Relaxed structures: HfZr2Cu

In HfZr2Cu, one Hf atom in 8 was replaced by V or Ta. All runs used one cell of 32 atoms, in which the atoms and the lattice relaxed.

HfZr2Cu (P4/mmm), relaxed in r2SCAN+D3(BJ)-ATM:
{"group": "P4/mmm", "cell": {"a": 3.154, "c": 7.94}, "sites": [["Cu", "1b", 0, 0, 0.5], ["Hf", "1a", 0, 0, 0], ["Zr", "2h", 0.5, 0.5, 0.2774]]}

HfZr2Cu (P4/mmm), relaxed in HSE06:
{"group": "P4/mmm", "cell": {"a": 3.174, "c": 8.031}, "sites": [["Cu", "1b", 0, 0, 0.5], ["Hf", "1a", 0, 0, 0], ["Zr", "2h", 0.5, 0.5, 0.2758]]}

HfZr2Cu (P4/mmm), relaxed in HSE12s:
{"group": "P4/mmm", "cell": {"a": 3.185, "c": 8.038}, "sites": [["Cu", "1b", 0, 0, 0.5], ["Hf", "1a", 0, 0, 0], ["Zr", "2h", 0.5, 0.5, 0.2756]]}

V substituting for Hf in HfZr2Cu (P4/mmm), 1 in 8, relaxed in r2SCAN:
{"group": "I4/mmm", "cell": {"a": 8.921, "c": 15.853}, "sites": [["Cu", "4d", 0, 0.5, 0.25], ["Cu", "4e", 0, 0, 0.2547], ["Cu", "8f", 0.25, 0.25, 0.25], ["Hf", "2b", 0, 0, 0.5], ["Hf", "4c", 0, 0.5, 0], ["Hf", "8h", 0.2484, 0.2484, 0], ["V", "2a", 0, 0, 0], ["Zr", "16n", 0, 0.2441, 0.1363], ["Zr", "16n", 0, 0.2526, 0.3612]]}

V substituting for Hf in HfZr2Cu (P4/mmm), 1 in 8, relaxed in PBEsol:
{"group": "I4/mmm", "cell": {"a": 8.831, "c": 15.646}, "sites": [["Cu", "4d", 0, 0.5, 0.25], ["Cu", "4e", 0, 0, 0.2544], ["Cu", "8f", 0.25, 0.25, 0.25], ["Hf", "2b", 0, 0, 0.5], ["Hf", "4c", 0, 0.5, 0], ["Hf", "8h", 0.2489, 0.2489, 0], ["V", "2a", 0, 0, 0], ["Zr", "16n", 0, 0.2439, 0.1357], ["Zr", "16n", 0, 0.2524, 0.3614]]}

V substituting for Hf in HfZr2Cu (P4/mmm), 1 in 8, relaxed in r2SCAN+D3(BJ)-ATM:
{"group": "I4/mmm", "cell": {"a": 8.883, "c": 15.801}, "sites": [["Cu", "4d", 0, 0.5, 0.25], ["Cu", "4e", 0, 0, 0.2546], ["Cu", "8f", 0.25, 0.25, 0.25], ["Hf", "2b", 0, 0, 0.5], ["Hf", "4c", 0, 0.5, 0], ["Hf", "8h", 0.2484, 0.2484, 0], ["V", "2a", 0, 0, 0], ["Zr", "16n", 0, 0.244, 0.1363], ["Zr", "16n", 0, 0.2526, 0.3612]]}

V substituting for Hf in HfZr2Cu (P4/mmm), 1 in 8, relaxed in HSE06:
{"group": "I4/mmm", "cell": {"a": 8.94, "c": 15.972}, "sites": [["Cu", "4d", 0, 0.5, 0.25], ["Cu", "4e", 0, 0, 0.2539], ["Cu", "8f", 0.25, 0.25, 0.25], ["Hf", "2b", 0, 0, 0.5], ["Hf", "4c", 0, 0.5, 0], ["Hf", "8h", 0.249, 0.249, 0], ["V", "2a", 0, 0, 0], ["Zr", "16n", 0, 0.2439, 0.1353], ["Zr", "16n", 0, 0.2525, 0.3618]]}

V substituting for Hf in HfZr2Cu (P4/mmm), 1 in 8, relaxed in HSE12s:
{"group": "I4/mmm", "cell": {"a": 8.967, "c": 15.982}, "sites": [["Cu", "4d", 0, 0.5, 0.25], ["Cu", "4e", 0, 0, 0.2532], ["Cu", "8f", 0.25, 0.25, 0.25], ["Hf", "2b", 0, 0, 0.5], ["Hf", "4c", 0, 0.5, 0], ["Hf", "8h", 0.2499, 0.2499, 0], ["V", "2a", 0, 0, 0], ["Zr", "16n", 0, 0.2437, 0.1348], ["Zr", "16n", 0, 0.2525, 0.3618]]}

Ta substituting for Hf in HfZr2Cu (P4/mmm), 1 in 8, relaxed in r2SCAN:
{"group": "I4/mmm", "cell": {"a": 8.94, "c": 15.903}, "sites": [["Cu", "4d", 0, 0.5, 0.25], ["Cu", "4e", 0, 0, 0.2534], ["Cu", "8f", 0.25, 0.25, 0.25], ["Hf", "2b", 0, 0, 0.5], ["Hf", "4c", 0, 0.5, 0], ["Hf", "8h", 0.249, 0.249, 0], ["Ta", "2a", 0, 0, 0], ["Zr", "16n", 0, 0.2467, 0.1376], ["Zr", "16n", 0, 0.2515, 0.3614]]}

Ta substituting for Hf in HfZr2Cu (P4/mmm), 1 in 8, relaxed in PBEsol:
{"group": "I4/mmm", "cell": {"a": 8.848, "c": 15.7}, "sites": [["Cu", "4d", 0, 0.5, 0.25], ["Cu", "4e", 0, 0, 0.2532], ["Cu", "8f", 0.25, 0.25, 0.25], ["Hf", "2b", 0, 0, 0.5], ["Hf", "4c", 0, 0.5, 0], ["Hf", "8h", 0.2493, 0.2493, 0], ["Ta", "2a", 0, 0, 0], ["Zr", "16n", 0, 0.2467, 0.1373], ["Zr", "16n", 0, 0.2513, 0.3617]]}

Ta substituting for Hf in HfZr2Cu (P4/mmm), 1 in 8, relaxed in r2SCAN+D3(BJ)-ATM:
{"group": "I4/mmm", "cell": {"a": 8.902, "c": 15.851}, "sites": [["Cu", "4d", 0, 0.5, 0.25], ["Cu", "4e", 0, 0, 0.2534], ["Cu", "8f", 0.25, 0.25, 0.25], ["Hf", "2b", 0, 0, 0.5], ["Hf", "4c", 0, 0.5, 0], ["Hf", "8h", 0.249, 0.249, 0], ["Ta", "2a", 0, 0, 0], ["Zr", "16n", 0, 0.2467, 0.1377], ["Zr", "16n", 0, 0.2514, 0.3614]]}

Ta substituting for Hf in HfZr2Cu (P4/mmm), 1 in 8, relaxed in HSE06:
{"group": "I4/mmm", "cell": {"a": 8.959, "c": 16.026}, "sites": [["Cu", "4d", 0, 0.5, 0.25], ["Cu", "4e", 0, 0, 0.2532], ["Cu", "8f", 0.25, 0.25, 0.25], ["Hf", "2b", 0, 0, 0.5], ["Hf", "4c", 0, 0.5, 0], ["Hf", "8h", 0.249, 0.249, 0], ["Ta", "2a", 0, 0, 0], ["Zr", "16n", 0, 0.2466, 0.1367], ["Zr", "16n", 0, 0.2514, 0.362]]}

Ta substituting for Hf in HfZr2Cu (P4/mmm), 1 in 8, relaxed in HSE12s:
{"group": "I4/mmm", "cell": {"a": 8.98, "c": 16.057}, "sites": [["Cu", "4d", 0, 0.5, 0.25], ["Cu", "4e", 0, 0, 0.2531], ["Cu", "8f", 0.25, 0.25, 0.25], ["Hf", "2b", 0, 0, 0.5], ["Hf", "4c", 0, 0.5, 0], ["Hf", "8h", 0.2488, 0.2488, 0], ["Ta", "2a", 0, 0, 0], ["Zr", "16n", 0, 0.2465, 0.1365], ["Zr", "16n", 0, 0.2515, 0.3622]]}
